Relaxed structures: Cd2HgS2Se

In Cd2HgS2Se, one Hg atom in 4 was replaced by Al or In. All runs used one cell of 24 atoms, in which the atoms and the lattice relaxed.

Cd2HgS2Se (P3m1), relaxed in PBE (VASP):
{"group": "P3m1", "cell": {"a": 4.272, "c": 10.482}, "sites": [["Cd", "1a", 0, 0, 0.3336], ["Cd", "1c", "2/3", "1/3", 0.6557], ["Hg", "1b", "1/3", "2/3", 0.0111], ["S", "1a", 0, 0, 0.5796], ["S", "1b", "1/3", "2/3", 0.2577], ["Se", "1c", "2/3", "1/3", 0.9124]]}

Al substituting for Hg in Cd2HgS2Se (P3m1), 1 in 4, relaxed in PBE (VASP):
{"group": "P3m1", "cell": {"a": 8.517, "c": 10.441}, "sites": [["Al", "1a", 0, 0, 0.9943], ["Cd", "1b", "1/3", "2/3", 0.6527], ["Cd", "1c", "2/3", "1/3", 0.3572], ["Cd", "3d", 0.1636, 0.3272, 0.3399], ["Cd", "3d", 0.3324, 0.1662, 0.6722], ["Hg", "3d", 0.5046, 0.0091, 0.9856], ["S", "1a", 0, 0, 0.7728], ["S", "1b", "1/3", "2/3", 0.4043], ["S", "3d", 0.0043, 0.5021, 0.7391], ["S", "3d", 0.3289, 0.1645, 0.4257], ["Se", "1c", "2/3", "1/3", 0.0982], ["Se", "3d", 0.1546, 0.3092, 0.0776]]}

Al substituting for Hg in Cd2HgS2Se (P3m1), 1 in 4, relaxed in r2SCAN (VASP):
{"group": "P3m1", "cell": {"a": 8.435, "c": 10.341}, "sites": [["Al", "1a", 0, 0, 0.9956], ["Cd", "1b", "1/3", "2/3", 0.6519], ["Cd", "1c", "2/3", "1/3", 0.3594], ["Cd", "3d", 0.1636, 0.3273, 0.3388], ["Cd", "3d", 0.3312, 0.1656, 0.6727], ["Hg", "3d", 0.5053, 0.0106, 0.9853], ["S", "1a", 0, 0, 0.774], ["S", "1b", "1/3", "2/3", 0.403], ["S", "3d", 0.0044, 0.5022, 0.7387], ["S", "3d", 0.3281, 0.1641, 0.4259], ["Se", "1c", "2/3", "1/3", 0.1003], ["Se", "3d", 0.1546, 0.3091, 0.0773]]}

Al substituting for Hg in Cd2HgS2Se (P3m1), 1 in 4, relaxed in RPBE (SIESTA):
{"group": "P3m1", "cell": {"a": 8.641, "c": 10.612}, "sites": [["Al", "1a", 0, 0, 0.9947], ["Cd", "1b", "1/3", "2/3", 0.6531], ["Cd", "1c", "2/3", "1/3", 0.3578], ["Cd", "3d", 0.1636, 0.3272, 0.3404], ["Cd", "3d", 0.3328, 0.1664, 0.6715], ["Hg", "3d", 0.5051, 0.0101, 0.9853], ["S", "1a", 0, 0, 0.7737], ["S", "1b", "1/3", "2/3", 0.4049], ["S", "3d", 0.004, 0.502, 0.7392], ["S", "3d", 0.3287, 0.1644, 0.4258], ["Se", "1c", "2/3", "1/3", 0.0983], ["Se", "3d", 0.1549, 0.3098, 0.0769]]}

In substituting for Hg in Cd2HgS2Se (P3m1), 1 in 4, relaxed in PBE (VASP):
{"group": "P3m1", "cell": {"a": 8.57, "c": 10.531}, "sites": [["Cd", "1b", "1/3", "2/3", 0.6614], ["Cd", "1c", "2/3", "1/3", 0.3504], ["Cd", "3d", 0.1658, 0.3316, 0.3454], ["Cd", "3d", 0.3342, 0.1671, 0.667], ["Hg", "3d", 0.5044, 0.0089, 0.9836], ["In", "1a", 0, 0, 0.9968], ["S", "1a", 0, 0, 0.7537], ["S", "1b", "1/3", "2/3", 0.4154], ["S", "3d", 0.0014, 0.5007, 0.7394], ["S", "3d", 0.3315, 0.1658, 0.4222], ["Se", "1c", "2/3", "1/3", 0.0929], ["Se", "3d", 0.1662, 0.3324, 0.0856]]}

In substituting for Hg in Cd2HgS2Se (P3m1), 1 in 4, relaxed in r2SCAN (VASP):
{"group": "P3m1", "cell": {"a": 8.487, "c": 10.432}, "sites": [["Cd", "1b", "1/3", "2/3", 0.6612], ["Cd", "1c", "2/3", "1/3", 0.3518], ["Cd", "3d", 0.1659, 0.3318, 0.3443], ["Cd", "3d", 0.3333, 0.1667, 0.6674], ["Hg", "3d", 0.5052, 0.0104, 0.9831], ["In", "1a", 0, 0, 0.9981], ["S", "1a", 0, 0, 0.7553], ["S", "1b", "1/3", "2/3", 0.4149], ["S", "3d", 0.0014, 0.5007, 0.7391], ["S", "3d", 0.3309, 0.1654, 0.4224], ["Se", "1c", "2/3", "1/3", 0.0946], ["Se", "3d", 0.1662, 0.3325, 0.0851]]}

In substituting for Hg in Cd2HgS2Se (P3m1), 1 in 4, relaxed in RPBE (SIESTA):
{"group": "P3m1", "cell": {"a": 8.704, "c": 10.707}, "sites": [["Cd", "1b", "1/3", "2/3", 0.6625], ["Cd", "1c", "2/3", "1/3", 0.3497], ["Cd", "3d", 0.166, 0.3321, 0.3462], ["Cd", "3d", 0.3348, 0.1674, 0.6656], ["Hg", "3d", 0.5043, 0.0085, 0.9842], ["In", "1a", 0, 0, 0.9965], ["S", "1a", 0, 0, 0.7525], ["S", "1b", "1/3", "2/3", 0.4172], ["S", "3d", 0.0009, 0.5005, 0.74], ["S", "3d", 0.3317, 0.1659, 0.4217], ["Se", "1c", "2/3", "1/3", 0.0916], ["Se", "3d", 0.167, 0.334, 0.0856]]}
